Relaxed structures: GdPdSb

The outermost plane of Pd on both faces of a (10-10) film of GdPdSb was replaced by Ni, Pt or Au. The film has 12 atoms in its cell. They relaxed, at the in-plane lattice that an earlier step gave it.

A (10-10) film of GdPdSb, about 8 Å thick, spin-polarized, relaxed in PBEsol:
12
Lattice="4.5585 0 0 0 7.3568 0 0 0 19.5793" pbc="T T F"
Sb 0 5.401 6.467
Pd 0 2.666 6.687
Gd 2.279 7.225 7.703
Gd 2.279 3.74 7.865
Sb 0 1.528 9.057
Pd 0 5.947 9.182
Pd 2.279 2.269 10.397
Sb 2.279 5.207 10.522
Gd 0 0.062 11.714
Gd 0 3.546 11.877
Pd 2.279 6.344 12.892
Sb 2.279 1.723 13.113

A (10-10) film of GdPdSb, about 8 Å thick, with Ni for the outermost Pd, spin-polarized, relaxed in PBEsol:
12
Lattice="4.5585 0 0 0 7.3568 0 0 0 19.6441" pbc="T T F"
Sb 0 5.349 6.501
Ni 0 2.872 6.933
Gd 2.279 7.17 7.796
Gd 2.279 3.728 7.968
Sb 0 1.557 9.026
Pd 0 5.831 9.211
Pd 2.279 2.153 10.433
Sb 2.279 5.235 10.619
Gd 0 0.049 11.676
Gd 0 3.492 11.848
Ni 2.279 6.55 12.711
Sb 2.279 1.671 13.143

A (10-10) film of GdPdSb, about 8 Å thick, with Pt for the outermost Pd, spin-polarized, relaxed in PBEsol:
12
Lattice="4.5585 0 0 0 7.3568 0 0 0 19.6441" pbc="T T F"
Sb 0 4.41 5.205
Gd 2.279 0.787 6.75
Pd 0 6.238 7.046
Pt 0 2.6 7.067
Gd 2.279 4.404 7.62
Sb 0 0.711 8.917
Sb 2.279 4.39 10.727
Gd 0 0.725 12.024
Pd 2.279 2.56 12.598
Pt 2.279 6.278 12.577
Gd 0 4.465 12.894
Sb 2.279 0.731 14.439

A (10-10) film of GdPdSb, about 8 Å thick, with Au for the outermost Pd, spin-polarized, relaxed in PBEsol:
12
Lattice="4.5585 0 0 0 7.3568 0 0 0 19.6441" pbc="T T F"
Sb 0 5.416 6.524
Au 0 2.35 6.559
Gd 2.279 7.339 7.623
Gd 2.279 3.715 7.768
Pd 0 6.116 9.196
Sb 0 1.57 9.253
Pd 2.279 2.437 10.448
Sb 2.279 5.248 10.391
Gd 0 0.037 11.876
Gd 0 3.661 12.021
Sb 2.279 1.738 13.12
Au 2.279 6.028 13.086
